Relaxed structures: Ti10TaNb

Biaxial strain was applied to Ti10TaNb in the (001) plane. Positive strain is tensile. Indices refer to the conventional cell of the ordered crystal (C2/m). The atoms and the rest of the lattice relaxed, so that the only stress is the imposed one.

Ti10TaNb (C2/m), relaxed in PBEsol:
{"group": "C2/m", "cell": {"a": 8.047, "b": 8.074, "c": 6.536, "beta": 107.94}, "sites": [["Nb", "2b", 0, 0.5, 0], ["Ta", "2a", 0, 0, 0], ["Ti", "4e", 0.25, 0.25, 0], ["Ti", "4i", 0.165, 0, 0.6631], ["Ti", "4i", 0.1666, 0.5, 0.6624], ["Ti", "8j", 0.0847, 0.2488, 0.3391]]}

Ti10TaNb (C2/m), relaxed in r2SCAN+rVV10:
{"group": "C2/m", "cell": {"a": 8.142, "b": 8.163, "c": 6.571, "beta": 108.0}, "sites": [["Nb", "2a", 0, 0, 0], ["Ta", "2b", 0, 0.5, 0], ["Ti", "4e", 0.25, 0.25, 0], ["Ti", "4i", 0.1643, 0.5, 0.6624], ["Ti", "4i", 0.1668, 0, 0.662], ["Ti", "8j", 0.0848, 0.2514, 0.3389]]}

Ti10TaNb (C2/m), +1.2% biaxial strain in the (001) plane, relaxed in r2SCAN:
{"group": "C2/m", "cell": {"a": 8.266, "b": 8.287, "c": 6.474, "beta": 108.6}, "sites": [["Nb", "2a", 0, 0, 0], ["Ta", "2b", 0, 0.5, 0], ["Ti", "4e", 0.25, 0.25, 0], ["Ti", "4i", 0.1644, 0.5, 0.6629], ["Ti", "4i", 0.1671, 0, 0.6627], ["Ti", "8j", 0.0844, 0.2516, 0.3374]]}

Ti10TaNb (C2/m), +1.2% biaxial strain in the (001) plane, relaxed in PBEsol:
{"group": "C2/m", "cell": {"a": 8.144, "b": 8.171, "c": 6.424, "beta": 108.5}, "sites": [["Nb", "2a", 0, 0, 0], ["Ta", "2b", 0, 0.5, 0], ["Ti", "4e", 0.25, 0.25, 0], ["Ti", "4i", 0.165, 0.5, 0.6635], ["Ti", "4i", 0.1668, 0, 0.6629], ["Ti", "8j", 0.0845, 0.2513, 0.3381]]}

Ti10TaNb (C2/m), +1.2% biaxial strain in the (001) plane, relaxed in r2SCAN+rVV10:
{"group": "C2/m", "cell": {"a": 8.241, "b": 8.26, "c": 6.459, "beta": 108.6}, "sites": [["Nb", "2b", 0, 0.5, 0], ["Ta", "2a", 0, 0, 0], ["Ti", "4e", 0.25, 0.25, 0], ["Ti", "4i", 0.1643, 0, 0.6629], ["Ti", "4i", 0.1672, 0.5, 0.6625], ["Ti", "8j", 0.0844, 0.2488, 0.3375]]}

Ti10TaNb (C2/m), +1.2% biaxial strain in the (001) plane, relaxed in HSE06:
{"group": "C2/m", "cell": {"a": 8.294, "b": 8.3, "c": 6.467, "beta": 108.68}, "sites": [["Nb", "2b", 0, 0.5, 0], ["Ta", "2a", 0, 0, 0], ["Ti", "4e", 0.25, 0.25, 0], ["Ti", "4i", 0.1636, 0, 0.6611], ["Ti", "4i", 0.1671, 0.5, 0.6611], ["Ti", "8j", 0.0847, 0.2479, 0.3379]]}

Ti10TaNb (C2/m), +2.4% biaxial strain in the (001) plane, relaxed in r2SCAN:
{"group": "C2/m", "cell": {"a": 8.364, "b": 8.385, "c": 6.37, "beta": 109.17}, "sites": [["Nb", "2b", 0, 0.5, 0], ["Ta", "2a", 0, 0, 0], ["Ti", "4e", 0.25, 0.25, 0], ["Ti", "4i", 0.1644, 0, 0.6635], ["Ti", "4i", 0.1675, 0.5, 0.6632], ["Ti", "8j", 0.0841, 0.2484, 0.3365]]}

Ti10TaNb (C2/m), +2.4% biaxial strain in the (001) plane, relaxed in PBEsol:
{"group": "C2/m", "cell": {"a": 8.24, "b": 8.268, "c": 6.315, "beta": 109.1}, "sites": [["Nb", "2b", 0, 0.5, 0], ["Ta", "2a", 0, 0, 0], ["Ti", "4e", 0.25, 0.25, 0], ["Ti", "4i", 0.1651, 0, 0.6641], ["Ti", "4i", 0.1671, 0.5, 0.6634], ["Ti", "8j", 0.0842, 0.2487, 0.337]]}

Ti10TaNb (C2/m), +2.4% biaxial strain in the (001) plane, relaxed in r2SCAN+rVV10:
{"group": "C2/m", "cell": {"a": 8.339, "b": 8.358, "c": 6.354, "beta": 109.2}, "sites": [["Nb", "2a", 0, 0, 0], ["Ta", "2b", 0, 0.5, 0], ["Ti", "4e", 0.25, 0.25, 0], ["Ti", "4i", 0.1645, 0.5, 0.6635], ["Ti", "4i", 0.1674, 0, 0.663], ["Ti", "8j", 0.0841, 0.2514, 0.3366]]}

Ti10TaNb (C2/m), +2.4% biaxial strain in the (001) plane, relaxed in HSE06:
{"group": "C2/m", "cell": {"a": 8.392, "b": 8.398, "c": 6.371, "beta": 109.22}, "sites": [["Nb", "2b", 0, 0.5, 0], ["Ta", "2a", 0, 0, 0], ["Ti", "4e", 0.25, 0.25, 0], ["Ti", "4i", 0.1632, 0, 0.6615], ["Ti", "4i", 0.1678, 0.5, 0.662], ["Ti", "8j", 0.0848, 0.2479, 0.3372]]}

Ti10TaNb (C2/m), +3.6% biaxial strain in the (001) plane, relaxed in r2SCAN:
{"group": "C2/m", "cell": {"a": 8.462, "b": 8.483, "c": 6.273, "beta": 109.73}, "sites": [["Nb", "2b", 0, 0.5, 0], ["Ta", "2a", 0, 0, 0], ["Ti", "4e", 0.25, 0.25, 0], ["Ti", "4i", 0.1644, 0, 0.6641], ["Ti", "4i", 0.1678, 0.5, 0.6637], ["Ti", "8j", 0.0839, 0.2484, 0.3359]]}

Ti10TaNb (C2/m), +3.6% biaxial strain in the (001) plane, relaxed in PBEsol:
{"group": "C2/m", "cell": {"a": 8.337, "b": 8.365, "c": 6.213, "beta": 109.68}, "sites": [["Nb", "2b", 0, 0.5, 0], ["Ta", "2a", 0, 0, 0], ["Ti", "4e", 0.25, 0.25, 0], ["Ti", "4i", 0.165, 0, 0.6645], ["Ti", "4i", 0.1673, 0.5, 0.6638], ["Ti", "8j", 0.0839, 0.2489, 0.3361]]}

Ti10TaNb (C2/m), +3.6% biaxial strain in the (001) plane, relaxed in r2SCAN+rVV10:
{"group": "C2/m", "cell": {"a": 8.437, "b": 8.456, "c": 6.256, "beta": 109.72}, "sites": [["Nb", "2b", 0, 0.5, 0], ["Ta", "2a", 0, 0, 0], ["Ti", "4e", 0.25, 0.25, 0], ["Ti", "4i", 0.1643, 0, 0.6639], ["Ti", "4i", 0.1676, 0.5, 0.6635], ["Ti", "8j", 0.0841, 0.2485, 0.3359]]}

Ti10TaNb (C2/m), +3.6% biaxial strain in the (001) plane, relaxed in HSE06:
{"group": "C2/m", "cell": {"a": 8.491, "b": 8.496, "c": 6.292, "beta": 109.64}, "sites": [["Nb", "2b", 0, 0.5, 0], ["Ta", "2a", 0, 0, 0], ["Ti", "4e", 0.25, 0.25, 0], ["Ti", "4i", 0.163, 0, 0.6622], ["Ti", "4i", 0.1682, 0.5, 0.6621], ["Ti", "8j", 0.0847, 0.2472, 0.3367]]}

Ti10TaNb (C2/m), +3.6% biaxial strain in the (001) plane, other dimensions held, relaxed in r2SCAN:
{"group": "C2/m", "cell": {"a": 8.462, "b": 8.483, "c": 6.609, "beta": 108.62}, "sites": [["Nb", "2b", 0, 0.5, 0], ["Ta", "2a", 0, 0, 0], ["Ti", "4e", 0.25, 0.25, 0], ["Ti", "4i", 0.1638, 0, 0.6636], ["Ti", "4i", 0.1683, 0.5, 0.664], ["Ti", "8j", 0.0843, 0.2479, 0.3365]]}

Ti10TaNb (C2/m), +3.6% biaxial strain in the (001) plane, other dimensions held, relaxed in PBEsol:
{"group": "C2/m", "cell": {"a": 8.337, "b": 8.365, "c": 6.559, "beta": 108.54}, "sites": [["Nb", "2b", 0, 0.5, 0], ["Ta", "2a", 0, 0, 0], ["Ti", "4e", 0.25, 0.25, 0], ["Ti", "4i", 0.1648, 0, 0.6641], ["Ti", "4i", 0.1674, 0.5, 0.664], ["Ti", "8j", 0.0843, 0.248, 0.3372]]}

Ti10TaNb (C2/m), +3.6% biaxial strain in the (001) plane, other dimensions held, relaxed in r2SCAN+rVV10:
{"group": "C2/m", "cell": {"a": 8.437, "b": 8.456, "c": 6.593, "beta": 108.62}, "sites": [["Nb", "2b", 0, 0.5, 0], ["Ta", "2a", 0, 0, 0], ["Ti", "4e", 0.25, 0.25, 0], ["Ti", "4i", 0.1639, 0, 0.6635], ["Ti", "4i", 0.1681, 0.5, 0.6638], ["Ti", "8j", 0.0843, 0.248, 0.3365]]}

Ti10TaNb (C2/m), +3.6% biaxial strain in the (001) plane, other dimensions held, relaxed in HSE06:
{"group": "C2/m", "cell": {"a": 8.491, "b": 8.496, "c": 6.578, "beta": 108.74}, "sites": [["Nb", "2b", 0, 0.5, 0], ["Ta", "2a", 0, 0, 0], ["Ti", "4e", 0.25, 0.25, 0], ["Ti", "4i", 0.1625, 0, 0.6614], ["Ti", "4i", 0.169, 0.5, 0.6621], ["Ti", "8j", 0.0848, 0.2471, 0.3377]]}
